Trigonal BaPtZn2 from first principles

BaPtZn2 was modelled from BaPdZn2 (R-3m) by replacing Pd by Pt.

How was it computed?
We optimised the atoms and lattice with plane-wave r2SCAN in our DFT code, keeping the symmetry. For comparison we relaxed it with the hybrid HSE06 (our DFT code), PBEsol (our DFT code) and the machine-learned potential MACE-MPA-0.

Computing times, on virtual CPUs of a shared AMD EPYC server
Method | k-points | One run
r2SCAN (our DFT code) | 10×10×10 | 42 s on 1 CPU
PBEsol (our DFT code) | 10×10×10 | 31 s on 1 CPU
r2SCAN+SOC (our DFT code) | 10×10×10 | 56 s on 2 CPUs
TM (VASP) | 10×10×10 | not given
HSE06 (our DFT code) | 8×8×8 | 39 s on 4 CPUs
MACE-MPA-0 | n/a | under 1 s on 1 CPU
One run is the wall time to compute the 4-atom cell from scratch, at fixed geometry with those k-points, plus any analysis of its bands, orbitals and charges, which differs between methods.

HSE06 tends to make a metal's bands too wide and its moments too large, so a GGA is often nearer to measurement. The density of states is a broadened average over interpolated bands, and can be 20% or more from the value at the Fermi level itself.

Where are the atoms?
The crystal is trigonal, R-3m (No. 166, hexagonal axes), with a = 4.402 Å, c = 17.035 Å. Its sites are Zn 6c (0, 0, 0.1931); Pt 3b (0, 0, 1/2); Ba 3a (0, 0, 0).

What is known of its stability?
At 0 K, r2SCAN finds no imaginary vibration at the zone centre, though MACE-MPA-0 finds it unstable, with imaginary vibration in a supercell of 32 atoms (down to 28i cm⁻¹).

What does the calculation predict?
Formation energy (eV/atom): r2SCAN gives −0.586, HSE06 gives −0.571, PBEsol gives −0.490, MACE-MPA-0 gives −0.517
Volume per atom (Å³): r2SCAN gives 23.82, HSE06 gives 24.35, PBEsol gives 23.06, MACE-MPA-0 gives 24.77
Bulk modulus (GPa): HSE06 gives 56, PBEsol gives 62, MACE-MPA-0 gives 49
Density of states at E_F (states/eV per atom): r2SCAN gives 0.50, HSE06 gives 0.48, PBEsol gives 0.55
Shear modulus (GPa): HSE06 gives 17, PBEsol gives 18, MACE-MPA-0 gives 15
Debye temperature from elasticity (K): HSE06 gives 169, PBEsol gives 174, MACE-MPA-0 gives 159
Highest phonon at Γ (cm⁻¹): r2SCAN gives 185, HSE06 gives 181, PBEsol gives 188, MACE-MPA-0 gives 172

It has no band gap in r2SCAN, and the states at the Fermi level are mainly Ba d, Zn p and Ba s. It has none in HSE06 either.